Relaxed structures: Mg4Zn3O7

The amount of Cl in Mg4Zn3O7 was varied, by putting it in place of one O atom (site 2 of 7) in cells of 28 and 14 atoms. In each cell the atoms and the lattice relaxed.

Cl substituting for O (site 2 of 7) in Mg4Zn3O7 (Imm2), 7.14% Cl, relaxed in r2SCAN:
28
Lattice="3.0917 4.1915 0.0085 3.0913 -4.1913 0.0087 -1.5769 -2.0955 -11.1711" pbc="T T T"
Zn -1.169 -2.099 -11.07
O 1.476 -4.273 -10.935
O 1.476 0.074 -10.94
Zn 1.487 -2.099 -10.651
Mg 3.04 -4.154 -9.433
Mg 3.036 -0.044 -9.438
O -0.071 -2.099 -9.279
O 2.955 -2.099 -9.328
O 1.453 -4.202 -7.914
Mg 4.538 -2.1 -7.893
O 1.453 0.004 -7.933
Mg 1.454 -2.098 -7.834
Mg 2.984 -0.001 -6.461
Mg 2.992 -4.197 -6.433
O -0.095 -2.102 -6.419
O 3 -2.097 -6.424
O 1.43 -0.005 -4.99
Zn 1.43 -2.123 -4.851
Zn 4.526 -2.075 -4.861
O 4.532 -0.002 -4.891
Mg 2.915 -0.004 -3.601
Mg 0.018 -0.003 -3.491
O 2.933 -2.09 -3.409
O 2.931 2.083 -3.407
O 1.476 -0.004 -2.075
Cl 4.557 -0.002 -1.604
Zn 2.257 -1.738 -1.536
Zn 2.257 1.731 -1.538

Cl substituting for O (site 2 of 7) in Mg4Zn3O7 (Imm2), 7.14% Cl, relaxed in PBEsol:
28
Lattice="3.1009 4.1937 0.012 3.1007 -4.1935 0.0121 -1.5942 -2.0967 -11.1472" pbc="T T T"
Zn -1.142 -2.1 -11.105
O 1.475 -4.283 -10.914
O 1.475 0.082 -10.92
Zn 1.511 -2.1 -10.627
Mg 3.046 -4.158 -9.419
Mg 3.043 -0.043 -9.423
O -0.074 -2.101 -9.286
O 2.954 -2.1 -9.293
O 1.45 -4.205 -7.896
Mg 4.544 -2.101 -7.882
O 1.451 0.005 -7.914
Mg 1.453 -2.099 -7.817
Mg 2.99 -4.199 -6.413
O -0.104 -2.103 -6.405
O 3.001 -2.098 -6.395
Mg 2.985 -0.001 -6.44
O 1.421 -0.006 -4.967
O 4.534 -0.002 -4.868
Zn 1.422 -2.125 -4.837
Zn 4.525 -2.076 -4.847
Mg 2.91 -0.004 -3.58
Mg 0.001 -0.003 -3.475
O 2.92 -2.091 -3.392
O 2.916 2.085 -3.394
O 1.448 -0.004 -2.013
Cl 4.548 -0.002 -1.582
Zn 2.275 -1.75 -1.524
Zn 2.274 1.744 -1.527

Cl substituting for O (site 2 of 7) in Mg4Zn3O7 (Imm2), 14.3% Cl, relaxed in r2SCAN:
14
Lattice="-3.1548 0 0 0 4.0657 0 1.5774 -2.0329 -12.7394" pbc="T T T"
O -1.577 0 -12.204
Zn -1.577 2.033 -11.89
O 0 2.033 -10.529
Mg 0 0 -10.405
O -1.577 0 -9.071
Mg -1.577 2.033 -8.868
O 0 2.033 -7.6
Mg 0 0 -7.387
O -1.577 0 -5.972
Zn -1.577 2.033 -5.748
Mg 0 0 -4.461
O 0 2.033 -4.545
Cl -1.577 0 -2.396
Zn -1.577 2.033 -0.838

Cl substituting for O (site 2 of 7) in Mg4Zn3O7 (Imm2), 14.3% Cl, relaxed in PBEsol:
14
Lattice="-3.1576 0 0 0 4.0723 0 1.5788 -2.0361 -12.6827" pbc="T T T"
O -1.579 0 -12.191
Zn -1.579 2.036 -11.851
O 0 2.036 -10.488
Mg 0 0 -10.374
O -1.579 0 -9.033
Mg -1.579 2.036 -8.83
O 0 2.036 -7.556
Mg 0 0 -7.35
O -1.579 0 -5.932
Zn -1.579 2.036 -5.71
O 0 2.036 -4.502
Mg 0 0 -4.43
Cl -1.579 0 -2.36
Zn -1.579 2.036 -0.856
